Relaxed structures: CoPt5Si3

In CoPt5Si3, every Pt atom was replaced by Ni, Pd or Ir. Each began in the structure of CoPt5Si3, and the atoms and the lattice relaxed within its symmetry.

CoPt5Si3 (I-4m2), relaxed in r2SCAN:
{"group": "I-4m2", "cell": {"a": 3.971, "c": 16.863}, "sites": [["Co", "2d", 0, 0.5, 0.75], ["Pt", "2c", 0, 0.5, 0.25], ["Pt", "4f", 0, 0.5, 0.0832], ["Pt", "4f", 0, 0.5, 0.5871], ["Si", "2a", 0, 0, 0], ["Si", "4e", 0, 0, 0.3268]]}

CoPt5Si3 (I-4m2), relaxed in HSE06:
{"group": "I-4m2", "cell": {"a": 3.959, "c": 16.806}, "sites": [["Co", "2d", 0, 0.5, 0.75], ["Pt", "2c", 0, 0.5, 0.25], ["Pt", "4f", 0, 0.5, 0.083], ["Pt", "4f", 0, 0.5, 0.5873], ["Si", "2a", 0, 0, 0], ["Si", "4e", 0, 0, 0.3266]]}

CoPt5Si3 (I-4m2), relaxed in HSE12s:
{"group": "I-4m2", "cell": {"a": 3.95, "c": 16.79}, "sites": [["Co", "2d", 0, 0.5, 0.75], ["Pt", "2c", 0, 0.5, 0.25], ["Pt", "4f", 0, 0.5, 0.0826], ["Pt", "4f", 0, 0.5, 0.5876], ["Si", "2a", 0, 0, 0], ["Si", "4e", 0, 0, 0.327]]}

CoNi5Si3 (I-4m2), relaxed in r2SCAN:
{"group": "I-4m2", "cell": {"a": 3.715, "c": 15.712}, "sites": [["Co", "2d", 0, 0.5, 0.75], ["Ni", "2c", 0, 0.5, 0.25], ["Ni", "4f", 0, 0.5, 0.0836], ["Ni", "4f", 0, 0.5, 0.5834], ["Si", "2a", 0, 0, 0], ["Si", "4e", 0, 0, 0.3307]]}

CoNi5Si3 (I-4m2), relaxed in HSE06:
{"group": "I-4m2", "cell": {"a": 3.697, "c": 15.676}, "sites": [["Co", "2d", 0, 0.5, 0.75], ["Ni", "2c", 0, 0.5, 0.25], ["Ni", "4f", 0, 0.5, 0.0835], ["Ni", "4f", 0, 0.5, 0.5836], ["Si", "2a", 0, 0, 0], ["Si", "4e", 0, 0, 0.3295]]}

CoNi5Si3 (I-4m2), relaxed in HSE12s:
{"group": "I-4m2", "cell": {"a": 3.681, "c": 15.623}, "sites": [["Co", "2d", 0, 0.5, 0.75], ["Ni", "2c", 0, 0.5, 0.25], ["Ni", "4f", 0, 0.5, 0.0833], ["Ni", "4f", 0, 0.5, 0.5837], ["Si", "2a", 0, 0, 0], ["Si", "4e", 0, 0, 0.3295]]}

CoPd5Si3 (I-4m2), relaxed in HSE06:
{"group": "I-4m2", "cell": {"a": 3.948, "c": 16.79}, "sites": [["Co", "2d", 0, 0.5, 0.75], ["Pd", "2c", 0, 0.5, 0.25], ["Pd", "4f", 0, 0.5, 0.0829], ["Pd", "4f", 0, 0.5, 0.5869], ["Si", "2a", 0, 0, 0], ["Si", "4e", 0, 0, 0.3254]]}

CoPd5Si3 (I-4m2), relaxed in HSE12s:
{"group": "I-4m2", "cell": {"a": 3.941, "c": 16.767}, "sites": [["Co", "2d", 0, 0.5, 0.75], ["Pd", "2c", 0, 0.5, 0.25], ["Pd", "4f", 0, 0.5, 0.0824], ["Pd", "4f", 0, 0.5, 0.5873], ["Si", "2a", 0, 0, 0], ["Si", "4e", 0, 0, 0.3255]]}

CoIr5Si3 (I-4m2), spin-polarized, relaxed in r2SCAN (doubtful):
{"group": "I-4m2", "cell": {"a": 3.943, "c": 16.634}, "sites": [["Co", "2d", 0, 0.5, 0.75], ["Ir", "2c", 0, 0.5, 0.25], ["Ir", "4f", 0, 0.5, 0.0833], ["Ir", "4f", 0, 0.5, 0.5875], ["Si", "2a", 0, 0, 0], ["Si", "4e", 0, 0, 0.3317]]}

CoIr5Si3 (I-4m2), spin-polarized, relaxed in HSE06 (doubtful):
{"group": "I-4m2", "cell": {"a": 3.951, "c": 16.687}, "sites": [["Co", "2d", 0, 0.5, 0.75], ["Ir", "2c", 0, 0.5, 0.25], ["Ir", "4f", 0, 0.5, 0.0836], ["Ir", "4f", 0, 0.5, 0.5859], ["Si", "2a", 0, 0, 0], ["Si", "4e", 0, 0, 0.3358]]}

CoIr5Si3 (I-4m2), spin-polarized, relaxed in HSE12s (doubtful):
{"group": "I-4m2", "cell": {"a": 3.943, "c": 16.674}, "sites": [["Co", "2d", 0, 0.5, 0.75], ["Ir", "2c", 0, 0.5, 0.25], ["Ir", "4f", 0, 0.5, 0.0836], ["Ir", "4f", 0, 0.5, 0.5853], ["Si", "2a", 0, 0, 0], ["Si", "4e", 0, 0, 0.3366]]}

CoNi5Si3 (I-4m2), held on the lattice of CoPt5Si3, relaxed in PBEsol:
{"group": "I-4m2", "cell": {"a": 3.959, "c": 16.808}, "sites": [["Co", "2d", 0, 0.5, 0.75], ["Ni", "2c", 0, 0.5, 0.25], ["Ni", "4f", 0, 0.5, 0.0834], ["Ni", "4f", 0, 0.5, 0.5838], ["Si", "2a", 0, 0, 0], ["Si", "4e", 0, 0, 0.3301]]}

CoNi5Si3 (I-4m2), held on the lattice of CoPt5Si3, relaxed in r2SCAN:
{"group": "I-4m2", "cell": {"a": 3.971, "c": 16.863}, "sites": [["Co", "2d", 0, 0.5, 0.75], ["Ni", "2c", 0, 0.5, 0.25], ["Ni", "4f", 0, 0.5, 0.0833], ["Ni", "4f", 0, 0.5, 0.5838], ["Si", "2a", 0, 0, 0], ["Si", "4e", 0, 0, 0.3297]]}

CoNi5Si3 (I-4m2), held on the lattice of CoPt5Si3, relaxed in HSE06:
{"group": "I-4m2", "cell": {"a": 3.959, "c": 16.807}, "sites": [["Co", "2d", 0, 0.5, 0.75], ["Ni", "2c", 0, 0.5, 0.25], ["Ni", "4f", 0, 0.5, 0.0828], ["Ni", "4f", 0, 0.5, 0.5842], ["Si", "2a", 0, 0, 0], ["Si", "4e", 0, 0, 0.3277]]}

CoNi5Si3 (I-4m2), held on the lattice of CoPt5Si3, relaxed in HSE12s:
{"group": "I-4m2", "cell": {"a": 3.95, "c": 16.79}, "sites": [["Co", "2d", 0, 0.5, 0.75], ["Ni", "2c", 0, 0.5, 0.25], ["Ni", "4f", 0, 0.5, 0.0819], ["Ni", "4f", 0, 0.5, 0.5847], ["Si", "2a", 0, 0, 0], ["Si", "4e", 0, 0, 0.3277]]}
